Relaxed structures: TaNbCN

In TaNbCN, one Nb atom in 6 (site 3 of 3) was replaced by Zr, W or Bi. All runs used one cell of 24 atoms, in which the atoms and the lattice relaxed.

TaNbCN (Pm), relaxed in PBEsol (VASP):
{"group": "Pm", "cell": {"a": 4.414, "b": 4.42, "c": 6.961, "beta": 108.4}, "sites": [["C", "1b", 0.1676, 0.5, 0.3354], ["C", "1b", 0.4996, 0.5, 0.9998], ["C", "1b", 0.8319, 0.5, 0.6642], ["N", "1a", 0.0032, 0, 0.005], ["N", "1a", 0.3306, 0, 0.6616], ["N", "1a", 0.6669, 0, 0.3337], ["Nb", "1a", 0.498, 0, 0.9943], ["Nb", "1a", 0.8373, 0, 0.6753], ["Nb", "1b", 0.9993, 0.5, 0.9992], ["Ta", "1a", 0.1657, 0, 0.3313], ["Ta", "1b", 0.3346, 0.5, 0.6694], ["Ta", "1b", 0.6653, 0.5, 0.3308]]}

Zr substituting for Nb (site 3 of 3) in TaNbCN (Pm), 1 in 6, relaxed in PBEsol (VASP):
24
Lattice="-4.4376 4.424 0.0013 4.4376 4.424 0.0013 0 -2.2139 -6.6272" pbc="T T T"
N 0 -2.197 -6.601
C -2.191 -0.002 -6.626
C 2.191 -0.002 -6.626
N 0 2.178 -6.589
N 0 -0.001 -4.426
C -2.22 2.211 -4.405
Ta 0 2.208 -4.41
C 2.22 2.211 -4.405
Ta -2.234 4.423 -4.424
N 0 4.421 -4.396
Ta 2.234 4.423 -4.424
Ta 0 6.636 -4.412
N 0 6.644 -2.252
Nb 0 0.017 -2.164
Ta -2.189 2.211 -2.196
N 0 2.22 -2.231
Ta 2.189 2.211 -2.196
C -2.218 4.423 -2.223
Nb 0 4.421 -2.196
C 2.218 4.423 -2.223
Nb 0 2.2 -0.043
Nb -2.225 4.423 -0.006
Nb 2.225 4.423 -0.006
Zr 0 6.633 -0.018

W substituting for Nb (site 3 of 3) in TaNbCN (Pm), 1 in 6, relaxed in PBEsol (VASP):
24
Lattice="-4.3905 4.4404 0.0032 4.3905 4.4404 0.0032 0 -2.2251 -6.587" pbc="T T T"
Nb -2.215 2.189 -6.571
Nb 2.187 2.189 -6.571
N -0.014 2.439 -6.552
C -2.183 4.404 -6.566
C 2.155 4.404 -6.566
N -0.014 -2.047 -6.538
N -0.014 -0.04 -4.358
C -2.211 2.207 -4.354
Ta -0.014 2.178 -4.414
C 2.183 2.207 -4.354
Ta -2.209 4.429 -4.391
N -0.014 4.41 -4.414
Ta 2.18 4.429 -4.391
Ta -0.014 6.616 -4.419
N -0.014 2.14 -2.201
Ta -2.216 2.205 -2.153
Ta 2.188 2.205 -2.153
C -2.209 4.428 -2.197
C 2.18 4.428 -2.197
N -0.014 6.585 -2.193
Nb -0.014 -0.081 -2.096
Nb -0.014 4.346 -2.091
Nb -0.014 2.397 -0.013
W -0.014 6.87 -0.037

Bi substituting for Nb (site 3 of 3) in TaNbCN (Pm), 1 in 6, relaxed in PBEsol (VASP):
24
Lattice="-4.4689 4.4846 -0.0105 4.468 4.4837 -0.0105 0.0003 -2.2264 -6.6935" pbc="T T T"
Bi -0.008 4.645 -6.687
N -0.008 2.301 -6.587
N -0.008 0.037 -4.605
C -2.264 2.233 -4.469
C 2.246 2.233 -4.469
Ta -0.009 2.183 -4.435
Ta -2.336 4.466 -4.442
Ta 2.32 4.464 -4.441
Ta -0.01 6.894 -4.412
N -0.01 4.423 -4.324
Nb -0.01 -0.059 -2.363
N -0.007 2.146 -2.272
Ta -2.159 2.226 -2.252
Ta 2.144 2.224 -2.251
N -0.01 6.617 -2.35
C -2.247 4.475 -2.243
C 2.226 4.475 -2.243
Nb -0.012 4.372 -2.139
Nb -0.01 2.373 -0.132
N -0.009 0.204 -0.033
C -2.173 2.231 -0.009
C 2.156 2.231 -0.01
Nb -2.188 4.496 -0.024
Nb 2.173 4.496 -0.025
